Relaxed structures: SiBr3

In SiBr3, every Br atom was replaced by Cl or I. Each began in the structure of SiBr3, and the atoms and the lattice relaxed within its symmetry.

SiBr3 (C2/m), relaxed in LDA (CP2K):
{"group": "C2/m", "cell": {"a": 6.407, "b": 11.089, "c": 7.219, "beta": 107.5}, "sites": [["Br", "4i", 0.2481, 0, 0.754], ["Br", "8j", 0.2448, 0.3359, 0.7706], ["Si", "4i", 0.0498, 0.5, 0.6668]]}

SiCl3 (C2/m), relaxed in r2SCAN+D3(BJ) (VASP):
{"group": "C2/m", "cell": {"a": 6.193, "b": 10.713, "c": 7.185, "beta": 108.45}, "sites": [["Cl", "4i", 0.2375, 0.5, 0.2518], ["Cl", "8j", 0.2365, 0.3448, 0.7762], ["Si", "4i", 0.0503, 0.5, 0.6699]]}

SiCl3 (C2/m), relaxed in rev-vdW-DF2 (VASP):
{"group": "C2/m", "cell": {"a": 6.198, "b": 10.714, "c": 7.21, "beta": 108.5}, "sites": [["Cl", "4i", 0.2402, 0.5, 0.2518], ["Cl", "8j", 0.2377, 0.3435, 0.7772], ["Si", "4i", 0.05, 0.5, 0.6701]]}

SiCl3 (C2/m), relaxed in LDA (CP2K):
{"group": "C2/m", "cell": {"a": 5.986, "b": 10.373, "c": 6.954, "beta": 108.11}, "sites": [["Cl", "4i", 0.2485, 0.5, 0.2469], ["Cl", "8j", 0.2415, 0.3397, 0.7814], ["Si", "4i", 0.0498, 0.5, 0.6731]]}

SiI3 (C2/m), relaxed in r2SCAN+D3(BJ) (VASP):
{"group": "C2/m", "cell": {"a": 7.205, "b": 12.449, "c": 7.879, "beta": 107.75}, "sites": [["I", "4i", 0.2457, 0.5, 0.2522], ["I", "8j", 0.2417, 0.3381, 0.7579], ["Si", "4i", 0.0485, 0.5, 0.6558]]}

SiI3 (C2/m), relaxed in rev-vdW-DF2 (VASP):
{"group": "C2/m", "cell": {"a": 7.137, "b": 12.347, "c": 7.797, "beta": 107.52}, "sites": [["I", "4i", 0.2498, 0, 0.752], ["I", "8j", 0.246, 0.335, 0.7587], ["Si", "4i", 0.0496, 0.5, 0.6578]]}

SiI3 (C2/m), relaxed in LDA (CP2K):
{"group": "C2/m", "cell": {"a": 6.974, "b": 12.061, "c": 7.635, "beta": 107.12}, "sites": [["I", "4i", 0.2446, 0, 0.7544], ["I", "8j", 0.2481, 0.332, 0.7581], ["Si", "4i", 0.0494, 0.5, 0.6586]]}

SiI3 (C2/m), held on the lattice of SiBr3, relaxed in r2SCAN+D3(BJ) (VASP):
{"group": "C2/m", "cell": {"a": 6.611, "b": 11.426, "c": 7.471, "beta": 108.01}, "sites": [["I", "4i", 0.2398, 0, 0.7606], ["I", "8j", 0.2372, 0.175, 0.2395], ["Si", "4i", 0.0546, 0.5, 0.6616]]}

SiI3 (C2/m), held on the lattice of SiBr3, relaxed in rev-vdW-DF2 (VASP):
{"group": "C2/m", "cell": {"a": 6.574, "b": 11.369, "c": 7.434, "beta": 107.85}, "sites": [["I", "4i", 0.2364, 0, 0.7642], ["I", "8j", 0.2336, 0.1778, 0.24], ["Si", "4i", 0.0557, 0.5, 0.663]]}

SiI3 (C2/m), held on the lattice of SiBr3, relaxed in LDA (CP2K):
{"group": "C2/m", "cell": {"a": 6.407, "b": 11.089, "c": 7.217, "beta": 107.5}, "sites": [["I", "4i", 0.2316, 0, 0.7679], ["I", "8j", 0.2305, 0.1809, 0.2409], ["Si", "4i", 0.0564, 0.5, 0.6647]]}
